Relaxed structures: InGaPSb

In InGaPSb, every Sb atom was replaced by As or Bi. Each began in the structure of InGaPSb, and the atoms and the lattice relaxed within its symmetry.

InGaPSb (P3m1), relaxed in RPBE (VASP):
{"group": "P3m1", "cell": {"a": 4.324, "c": 7.238}, "sites": [["Ga", "1c", "2/3", "1/3", 0.5339], ["In", "1b", "1/3", "2/3", 0.9844], ["P", "1b", "1/3", "2/3", 0.6251], ["Sb", "1c", "2/3", "1/3", 0.1566]]}

InGaPAs (P3m1), relaxed in PBE (Quantum ESPRESSO):
{"group": "P3m1", "cell": {"a": 4.117, "c": 6.835}, "sites": [["As", "1c", "2/3", "1/3", 0.155], ["Ga", "1c", "2/3", "1/3", 0.5189], ["In", "1b", "1/3", "2/3", 0.0019], ["P", "1b", "1/3", "2/3", 0.6242]]}

InGaPAs (P3m1), relaxed in RPBE (VASP):
{"group": "P3m1", "cell": {"a": 4.162, "c": 6.899}, "sites": [["As", "1c", "2/3", "1/3", 0.1543], ["Ga", "1c", "2/3", "1/3", 0.5186], ["In", "1b", "1/3", "2/3", 0.0026], ["P", "1b", "1/3", "2/3", 0.6245]]}

InGaPBi (P3m1), relaxed in RPBE (VASP):
{"group": "P3m1", "cell": {"a": 4.366, "c": 7.462}, "sites": [["Bi", "1c", "2/3", "1/3", 0.1602], ["Ga", "1c", "2/3", "1/3", 0.5437], ["In", "1b", "1/3", "2/3", 0.9725], ["P", "1b", "1/3", "2/3", 0.6235]]}

InGaPAs (P3m1), held on the lattice of InGaPSb, relaxed in PBE (Quantum ESPRESSO):
{"group": "P3m1", "cell": {"a": 4.268, "c": 7.162}, "sites": [["As", "1c", "2/3", "1/3", 0.1526], ["Ga", "1c", "2/3", "1/3", 0.5168], ["In", "1b", "1/3", "2/3", 0.0041], ["P", "1b", "1/3", "2/3", 0.6265]]}

InGaPAs (P3m1), held on the lattice of InGaPSb, relaxed in RPBE (VASP):
{"group": "P3m1", "cell": {"a": 4.324, "c": 7.236}, "sites": [["As", "1c", "2/3", "1/3", 0.1518], ["Ga", "1c", "2/3", "1/3", 0.5165], ["In", "1b", "1/3", "2/3", 0.0049], ["P", "1b", "1/3", "2/3", 0.6268]]}
